Relaxed structures: Ti2Nb2CN3

Films of Ti2Nb2CN3 with (010) faces were cut to different thicknesses. Each has the bulk's composition, and bare surfaces. Indices refer to the conventional cell of the ordered crystal (C2/m). The in-plane lattice was held at the bulk's, and all atoms relaxed.

Ti2Nb2CN3 (C2/m), relaxed in PBEsol:
{"group": "C2/m", "cell": {"a": 10.112, "b": 3.047, "c": 5.322, "beta": 100.1}, "sites": [["C", "2a", 0, 0, 0], ["N", "2d", 0, 0.5, 0.5], ["N", "4i", 0.247, 0, 0.7567], ["Nb", "4i", 0.1208, 0, 0.361], ["Ti", "4i", 0.1231, 0.5, 0.8811]]}

The (010) surface of Ti2Nb2CN3 (C2/m), 4.6 Å film, relaxed in r2SCAN:
24
Lattice="5.3669 0.0095 0 -1.7682 10.0223 0 0 0 16.0469" pbc="T T F"
C -0.884 5.011 6.442
N 0.864 2.477 6.543
N 2.735 7.555 6.543
N 2.683 0.005 6.562
Ti 4.578 1.324 6.65
Ti -0.979 8.708 6.65
Nb 2.752 3.742 6.685
Nb 0.847 6.29 6.685
C 0 0 8.023
Nb 1.829 1.223 8.023
N 3.714 2.457 8.023
Ti 0.025 3.763 8.023
N 1.799 5.016 8.023
Ti 3.573 6.268 8.023
N -0.115 7.574 8.023
Nb 1.77 8.809 8.023
Ti 4.578 1.324 9.397
Nb 2.752 3.742 9.362
Nb 0.847 6.29 9.362
Ti -0.979 8.708 9.397
N 2.683 0.005 9.485
N 0.864 2.477 9.504
N 2.735 7.555 9.504
C -0.884 5.011 9.605

The (010) surface of Ti2Nb2CN3 (C2/m), 4.6 Å film, relaxed in PBEsol:
24
Lattice="5.3224 -0.0003 0 -1.7717 9.9558 0 0 0 16.0469" pbc="T T F"
C -0.886 4.978 6.448
N 2.661 0 6.55
N 0.844 2.463 6.541
N 2.706 7.492 6.541
Ti 4.493 1.29 6.661
Nb 2.683 3.706 6.676
Nb 0.868 6.25 6.676
Ti -0.942 8.665 6.661
C 0 0 8.023
Nb 1.796 1.222 8.023
N 3.65 2.456 8.023
Ti 0.003 3.74 8.023
N 1.775 4.978 8.023
Ti 3.547 6.216 8.023
N -0.099 7.5 8.023
Nb 1.755 8.734 8.023
Ti 4.493 1.29 9.385
Nb 2.683 3.706 9.371
Nb 0.868 6.25 9.371
Ti -0.942 8.665 9.385
N 2.661 0 9.497
N 0.844 2.463 9.506
N 2.706 7.492 9.506
C -0.886 4.978 9.599

The (010) surface of Ti2Nb2CN3 (C2/m), 6.1 Å film, relaxed in r2SCAN:
32
Lattice="5.3669 0.0095 0 -1.7682 10.0223 0 0 0 17.5704" pbc="T T F"
C -0.884 5.011 6.396
N 2.683 0.005 6.584
N 0.851 2.445 6.56
N 2.748 7.587 6.56
Ti 4.476 1.304 6.724
Nb 2.746 3.762 6.653
Nb 0.853 6.269 6.653
Ti -0.877 8.727 6.724
Ti 0.022 3.774 7.825
Ti 3.576 6.257 7.825
C 0 0 7.995
Nb 1.754 1.23 7.983
N 3.667 2.459 8.018
N 1.799 5.016 7.961
N -0.068 7.573 8.018
Nb 1.845 8.802 7.983
N 2.683 0.005 9.609
N 0.816 2.562 9.553
Nb 2.729 3.791 9.588
C -0.884 5.011 9.576
Nb 0.87 6.241 9.588
N 2.783 7.47 9.553
Ti 4.46 1.246 9.745
Ti -0.862 8.786 9.745
Ti 0.007 3.716 10.847
Ti 3.592 6.316 10.847
Nb 1.737 1.258 10.917
Nb 1.862 8.774 10.917
N 3.632 2.576 11.01
N 1.799 5.016 10.986
N -0.033 7.456 11.01
C 0 0 11.175

The (010) surface of Ti2Nb2CN3 (C2/m), 6.1 Å film, relaxed in PBEsol:
32
Lattice="5.3224 -0.0003 0 -1.7717 9.9558 0 0 0 17.5704" pbc="T T F"
C -0.886 4.978 6.42
N 2.661 0 6.577
N 0.847 2.438 6.55
N 2.704 7.518 6.55
Ti 4.447 1.281 6.728
Nb 2.68 3.717 6.668
Nb 0.871 6.238 6.668
Ti -0.897 8.674 6.728
Ti 0.004 3.748 7.861
Ti 3.547 6.208 7.861
C 0 0 8.012
Nb 1.752 1.225 7.984
N 3.633 2.445 8.016
N 1.775 4.978 7.97
N -0.082 7.51 8.016
Nb 1.799 8.731 7.984
N 2.661 0 9.601
N 0.804 2.532 9.554
Nb 2.685 3.753 9.586
C -0.886 4.978 9.559
Nb 0.866 6.203 9.586
N 2.747 7.423 9.554
Ti 4.433 1.23 9.71
Ti -0.882 8.726 9.71
Ti -0.011 3.696 10.842
Ti 3.562 6.259 10.842
Nb 1.757 1.26 10.903
Nb 1.794 8.695 10.903
N 3.589 2.54 11.02
N 1.775 4.978 10.993
N -0.039 7.416 11.02
C 0 0 11.15

The (010) surface of Ti2Nb2CN3 (C2/m), 7.6 Å film, relaxed in r2SCAN:
40
Lattice="5.3669 0.0095 0 -1.7682 10.0223 0 0 0 19.0939" pbc="T T F"
C -0.884 5.011 6.441
N 0.82 2.5 6.482
N 2.778 7.532 6.482
N 2.683 0.005 6.58
Nb 2.64 3.734 6.636
Nb 0.959 6.297 6.636
Ti 4.52 1.346 6.693
Ti -0.921 8.686 6.693
Nb 1.77 1.277 7.862
Ti -0.039 3.79 7.885
Ti 3.637 6.242 7.885
Nb 1.829 8.755 7.862
C 0 0 7.97
N 3.669 2.487 8.024
N 1.799 5.016 8.023
N -0.071 7.545 8.024
N 2.683 0.005 9.547
Ti 4.463 1.221 9.547
N 0.881 2.487 9.547
Nb 2.792 3.798 9.547
C -0.884 5.011 9.547
Nb 0.807 6.234 9.547
N 2.717 7.545 9.547
Ti -0.864 8.811 9.547
C 0 0 11.124
N 3.669 2.487 11.07
N 1.799 5.016 11.071
N -0.071 7.545 11.07
Nb 1.77 1.277 11.232
Ti -0.039 3.79 11.209
Ti 3.637 6.242 11.209
Nb 1.829 8.755 11.232
Ti 4.52 1.346 12.401
Ti -0.921 8.686 12.401
N 2.683 0.005 12.513
Nb 2.64 3.734 12.458
Nb 0.959 6.297 12.458
N 0.82 2.5 12.612
N 2.778 7.532 12.612
C -0.884 5.011 12.653

The (010) surface of Ti2Nb2CN3 (C2/m), 7.6 Å film, relaxed in PBEsol:
40
Lattice="5.3224 -0.0003 0 -1.7717 9.9558 0 0 0 19.0939" pbc="T T F"
C -0.886 4.978 6.441
N 0.815 2.474 6.496
N 2.736 7.482 6.496
N 2.661 0 6.575
Ti 4.465 1.311 6.71
Nb 2.624 3.716 6.655
Nb 0.927 6.239 6.655
Ti -0.914 8.644 6.71
Nb 1.752 1.261 7.884
Ti -0.034 3.759 7.904
Ti 3.585 6.196 7.904
Nb 1.799 8.695 7.884
C 0 0 7.991
N 3.625 2.469 8.03
N 1.775 4.978 8.033
N -0.074 7.487 8.03
N 2.661 0 9.547
Ti 4.427 1.217 9.547
N 0.854 2.48 9.547
Nb 2.739 3.755 9.547
C -0.886 4.978 9.547
Nb 0.812 6.201 9.547
N 2.696 7.475 9.547
Ti -0.876 8.738 9.547
C 0 0 11.103
N 3.625 2.469 11.064
N 1.775 4.978 11.06
N -0.074 7.487 11.064
Nb 1.752 1.261 11.21
Ti -0.034 3.759 11.19
Ti 3.585 6.196 11.19
Nb 1.799 8.695 11.21
Ti 4.465 1.311 12.384
Nb 2.624 3.716 12.439
Nb 0.927 6.239 12.439
Ti -0.914 8.644 12.384
N 2.661 0 12.518
N 0.815 2.474 12.598
N 2.736 7.482 12.598
C -0.886 4.978 12.652
